Relaxed structures: GeSi3

A uniaxial stress strained GeSi3 along [100]. Positive strain is tensile. The atoms and the rest of the lattice relaxed, so that the only stress is the imposed one.

GeSi3 (I-42d), relaxed in LDA (GPAW):
{"group": "I-42d", "cell": {"a": 5.458, "c": 10.916}, "sites": [["Ge", "4b", 0, 0, 0.5], ["Si", "4a", 0, 0, 0], ["Si", "8d", 0.2427, 0.75, 0.125]]}

GeSi3 (I-42d), relaxed in LC-ωPBE (our DFT code):
{"group": "I-42d", "cell": {"a": 5.428, "c": 10.866}, "sites": [["Ge", "4b", 0, 0, 0.5], ["Si", "4a", 0, 0, 0], ["Si", "8d", 0.2447, 0.75, 0.125]]}

GeSi3 (I-42d), -3% uniaxial strain along [100], relaxed in HSE06 (our DFT code):
{"group": "I2_12_12_1", "cell": {"a": 5.329, "b": 5.541, "c": 11.081}, "sites": [["Ge", "4c", 0, 0.25, 0.125], ["Si", "4a", 0.2426, 0, 0.75], ["Si", "4b", 0.25, 0.4929, 0.5], ["Si", "4c", 0, 0.25, 0.6251]]}

GeSi3 (I-42d), -3% uniaxial strain along [100], relaxed in PBEsol (our DFT code):
{"group": "I2_12_12_1", "cell": {"a": 5.321, "b": 5.534, "c": 11.07}, "sites": [["Ge", "4c", 0, 0.25, 0.125], ["Si", "4a", 0.2427, 0, 0.75], ["Si", "4b", 0.25, 0.493, 0.5], ["Si", "4c", 0, 0.25, 0.6251]]}

GeSi3 (I-42d), -3% uniaxial strain along [100], relaxed in r2SCAN (our DFT code):
{"group": "I2_12_12_1", "cell": {"a": 5.329, "b": 5.54, "c": 11.08}, "sites": [["Ge", "4c", 0, 0.25, 0.125], ["Si", "4a", 0.2431, 0, 0.75], ["Si", "4b", 0.25, 0.4934, 0.5], ["Si", "4c", 0, 0.25, 0.6251]]}

GeSi3 (I-42d), -3% uniaxial strain along [100], relaxed in LDA (GPAW):
{"group": "I2_12_12_1", "cell": {"a": 5.294, "b": 5.507, "c": 11.016}, "sites": [["Ge", "4c", 0, 0.25, 0.1249], ["Si", "4a", 0.2425, 0, 0.75], ["Si", "4b", 0.25, 0.4928, 0.5], ["Si", "4c", 0, 0.25, 0.6251]]}

GeSi3 (I-42d), -3% uniaxial strain along [100], relaxed in LC-ωPBE (our DFT code):
{"group": "I2_12_12_1", "cell": {"a": 5.265, "b": 5.475, "c": 10.962}, "sites": [["Ge", "4c", 0, 0.25, 0.125], ["Si", "4a", 0.2445, 0, 0.75], ["Si", "4b", 0.25, 0.4948, 0.5], ["Si", "4c", 0, 0.25, 0.625]]}

GeSi3 (I-42d), -1.5% uniaxial strain along [100], relaxed in HSE06 (our DFT code):
{"group": "I2_12_12_1", "cell": {"a": 5.412, "b": 5.517, "c": 11.033}, "sites": [["Ge", "4c", 0, 0.25, 0.125], ["Si", "4a", 0.2427, 0, 0.75], ["Si", "4b", 0.25, 0.4928, 0.5], ["Si", "4c", 0, 0.25, 0.625]]}

GeSi3 (I-42d), -1.5% uniaxial strain along [100], relaxed in PBEsol (our DFT code):
{"group": "I2_12_12_1", "cell": {"a": 5.403, "b": 5.509, "c": 11.019}, "sites": [["Ge", "4c", 0, 0.25, 0.125], ["Si", "4a", 0.2428, 0, 0.75], ["Si", "4b", 0.25, 0.493, 0.5], ["Si", "4c", 0, 0.25, 0.625]]}

GeSi3 (I-42d), -1.5% uniaxial strain along [100], relaxed in r2SCAN (our DFT code):
{"group": "I2_12_12_1", "cell": {"a": 5.411, "b": 5.516, "c": 11.032}, "sites": [["Ge", "4c", 0, 0.25, 0.125], ["Si", "4a", 0.2432, 0, 0.75], ["Si", "4b", 0.25, 0.4933, 0.5], ["Si", "4c", 0, 0.25, 0.625]]}

GeSi3 (I-42d), -1.5% uniaxial strain along [100], relaxed in LDA (GPAW):
{"group": "I2_12_12_1", "cell": {"a": 5.376, "b": 5.482, "c": 10.964}, "sites": [["Ge", "4c", 0, 0.25, 0.125], ["Si", "4a", 0.2426, 0, 0.75], ["Si", "4b", 0.25, 0.4928, 0.5], ["Si", "4c", 0, 0.25, 0.625]]}

GeSi3 (I-42d), -1.5% uniaxial strain along [100], relaxed in LC-ωPBE (our DFT code):
{"group": "I2_12_12_1", "cell": {"a": 5.347, "b": 5.451, "c": 10.913}, "sites": [["Ge", "4c", 0, 0.25, 0.125], ["Si", "4a", 0.2446, 0, 0.75], ["Si", "4b", 0.25, 0.4948, 0.5], ["Si", "4c", 0, 0.25, 0.625]]}

GeSi3 (I-42d), +1.5% uniaxial strain along [100], relaxed in HSE06 (our DFT code):
{"group": "I2_12_12_1", "cell": {"a": 5.473, "b": 5.576, "c": 10.945}, "sites": [["Ge", "4c", 0, 0.25, 0.125], ["Si", "4a", 0.2427, 0.5, 0.75], ["Si", "4b", 0.25, 0.0072, 0.5], ["Si", "4c", 0, 0.25, 0.625]]}

GeSi3 (I-42d), +1.5% uniaxial strain along [100], relaxed in PBEsol (our DFT code):
{"group": "I2_12_12_1", "cell": {"a": 5.463, "b": 5.568, "c": 10.927}, "sites": [["Ge", "4c", 0, 0.25, 0.125], ["Si", "4a", 0.2428, 0.5, 0.75], ["Si", "4b", 0.25, 0.0071, 0.5], ["Si", "4c", 0, 0.25, 0.625]]}

GeSi3 (I-42d), +1.5% uniaxial strain along [100], relaxed in r2SCAN (our DFT code):
{"group": "I2_12_12_1", "cell": {"a": 5.473, "b": 5.576, "c": 10.945}, "sites": [["Ge", "4c", 0, 0.25, 0.125], ["Si", "4a", 0.2432, 0.5, 0.75], ["Si", "4b", 0.25, 0.0067, 0.5], ["Si", "4c", 0, 0.25, 0.625]]}

GeSi3 (I-42d), +1.5% uniaxial strain along [100], relaxed in LDA (GPAW):
{"group": "I2_12_12_1", "cell": {"a": 5.435, "b": 5.54, "c": 10.871}, "sites": [["Ge", "4c", 0, 0.25, 0.125], ["Si", "4a", 0.2426, 0.5, 0.75], ["Si", "4b", 0.25, 0.0072, 0.5], ["Si", "4c", 0, 0.25, 0.625]]}

GeSi3 (I-42d), +1.5% uniaxial strain along [100], relaxed in LC-ωPBE (our DFT code):
{"group": "I2_12_12_1", "cell": {"a": 5.406, "b": 5.509, "c": 10.822}, "sites": [["Ge", "4c", 0, 0.25, 0.125], ["Si", "4a", 0.2446, 0.5, 0.75], ["Si", "4b", 0.25, 0.0052, 0.5], ["Si", "4c", 0, 0.25, 0.625]]}

GeSi3 (I-42d), +3% uniaxial strain along [100], relaxed in HSE06 (our DFT code):
{"group": "I2_12_12_1", "cell": {"a": 5.453, "b": 5.659, "c": 10.905}, "sites": [["Ge", "4c", 0, 0.25, 0.1249], ["Si", "4a", 0.2426, 0.5, 0.75], ["Si", "4b", 0.25, 0.0072, 0.5], ["Si", "4c", 0, 0.25, 0.6251]]}

GeSi3 (I-42d), +3% uniaxial strain along [100], relaxed in PBEsol (our DFT code):
{"group": "I2_12_12_1", "cell": {"a": 5.442, "b": 5.65, "c": 10.885}, "sites": [["Ge", "4c", 0, 0.25, 0.1249], ["Si", "4a", 0.2427, 0.5, 0.75], ["Si", "4b", 0.25, 0.007, 0.5], ["Si", "4c", 0, 0.25, 0.6251]]}

GeSi3 (I-42d), +3% uniaxial strain along [100], relaxed in r2SCAN (our DFT code):
{"group": "I2_12_12_1", "cell": {"a": 5.453, "b": 5.658, "c": 10.906}, "sites": [["Ge", "4c", 0, 0.25, 0.125], ["Si", "4a", 0.2431, 0.5, 0.75], ["Si", "4b", 0.25, 0.0067, 0.5], ["Si", "4c", 0, 0.25, 0.6251]]}

GeSi3 (I-42d), +3% uniaxial strain along [100], relaxed in LDA (GPAW):
{"group": "I2_12_12_1", "cell": {"a": 5.414, "b": 5.622, "c": 10.829}, "sites": [["Ge", "4c", 0, 0.25, 0.1249], ["Si", "4a", 0.2426, 0.5, 0.75], ["Si", "4b", 0.25, 0.0072, 0.5], ["Si", "4c", 0, 0.25, 0.6251]]}

GeSi3 (I-42d), +3% uniaxial strain along [100], relaxed in LC-ωPBE (our DFT code):
{"group": "I2_12_12_1", "cell": {"a": 5.386, "b": 5.591, "c": 10.781}, "sites": [["Ge", "4c", 0, 0.25, 0.125], ["Si", "4a", 0.2446, 0.5, 0.75], ["Si", "4b", 0.25, 0.0051, 0.5], ["Si", "4c", 0, 0.25, 0.625]]}

GeSi3 (I-42d), +3% uniaxial strain along [100], other dimensions held, relaxed in HSE06 (our DFT code):
{"group": "I2_12_12_1", "cell": {"a": 5.494, "b": 5.659, "c": 10.988}, "sites": [["Ge", "4c", 0, 0.25, 0.125], ["Si", "4a", 0.2426, 0.5, 0.75], ["Si", "4b", 0.25, 0.0073, 0.5], ["Si", "4c", 0, 0.25, 0.625]]}

GeSi3 (I-42d), +3% uniaxial strain along [100], other dimensions held, relaxed in PBEsol (our DFT code):
{"group": "I2_12_12_1", "cell": {"a": 5.486, "b": 5.65, "c": 10.972}, "sites": [["Ge", "4c", 0, 0.25, 0.125], ["Si", "4a", 0.2427, 0.5, 0.75], ["Si", "4b", 0.25, 0.0071, 0.5], ["Si", "4c", 0, 0.25, 0.6251]]}

GeSi3 (I-42d), +3% uniaxial strain along [100], other dimensions held, relaxed in r2SCAN (our DFT code):
{"group": "I2_12_12_1", "cell": {"a": 5.494, "b": 5.658, "c": 10.987}, "sites": [["Ge", "4c", 0, 0.25, 0.125], ["Si", "4a", 0.243, 0.5, 0.75], ["Si", "4b", 0.25, 0.0068, 0.5], ["Si", "4c", 0, 0.25, 0.625]]}

GeSi3 (I-42d), +3% uniaxial strain along [100], other dimensions held, relaxed in LDA (GPAW):
{"group": "I2_12_12_1", "cell": {"a": 5.458, "b": 5.622, "c": 10.917}, "sites": [["Ge", "4c", 0, 0.25, 0.125], ["Si", "4a", 0.2426, 0.5, 0.75], ["Si", "4b", 0.25, 0.0072, 0.5], ["Si", "4c", 0, 0.25, 0.6251]]}

GeSi3 (I-42d), +3% uniaxial strain along [100], other dimensions held, relaxed in LC-ωPBE (our DFT code):
{"group": "I2_12_12_1", "cell": {"a": 5.428, "b": 5.591, "c": 10.866}, "sites": [["Ge", "4c", 0, 0.25, 0.125], ["Si", "4a", 0.2446, 0.5, 0.75], ["Si", "4b", 0.25, 0.0052, 0.5], ["Si", "4c", 0, 0.25, 0.625]]}
